Relaxed structures: AuSn

The crystal structure of AuSn was changed from P63/mmc to Fddd or CuPt type. The composition was held, and the atoms and the lattice relaxed within each structure's symmetry.

AuSn (P63/mmc), relaxed in MS1 (VASP):
{"group": "P6_3/mmc", "cell": {"a": 4.325, "c": 5.511}, "sites": [["Au", "2a", 0, 0, 0], ["Sn", "2c", "1/3", "2/3", 0.25]]}

AuSn (Fddd), relaxed in r2SCAN (VASP) (doubtful):
{"group": "Fddd", "origin": 2, "cell": {"a": 7.211, "b": 8.665, "c": 11.533}, "sites": [["Au", "16e", 0.0811, 0.375, 0.875], ["Sn", "16f", 0.125, 0.3399, 0.125]]}

AuSn (Fddd), relaxed in PBEsol (VASP):
{"group": "Fddd", "origin": 2, "cell": {"a": 7.145, "b": 8.625, "c": 11.37}, "sites": [["Au", "16e", 0.0745, 0.375, 0.875], ["Sn", "16f", 0.125, 0.3347, 0.125]]}

AuSn (Fddd), relaxed in MS1 (VASP):
{"group": "Fddd", "origin": 2, "cell": {"a": 7.127, "b": 8.567, "c": 11.422}, "sites": [["Au", "16e", 0.0775, 0.375, 0.875], ["Sn", "16f", 0.125, 0.3374, 0.125]]}

AuSn (Fddd), relaxed in WC (SIESTA):
{"group": "Fddd", "origin": 2, "cell": {"a": 7.245, "b": 8.662, "c": 11.332}, "sites": [["Au", "16e", 0.0702, 0.375, 0.875], ["Sn", "16f", 0.125, 0.3309, 0.125]]}

AuSn (R-3m), unstable to distortion according to a learned potential, relaxed in r2SCAN (VASP) (doubtful):
{"group": "R-3m", "cell": {"a": 3.848, "c": 10.738}, "sites": [["Au", "3b", 0, 0, 0.5], ["Sn", "3a", 0, 0, 0]]}

AuSn (R-3m), unstable to distortion according to a learned potential, relaxed in MS1 (VASP):
{"group": "R-3m", "cell": {"a": 3.801, "c": 10.666}, "sites": [["Au", "3b", 0, 0, 0.5], ["Sn", "3a", 0, 0, 0]]}
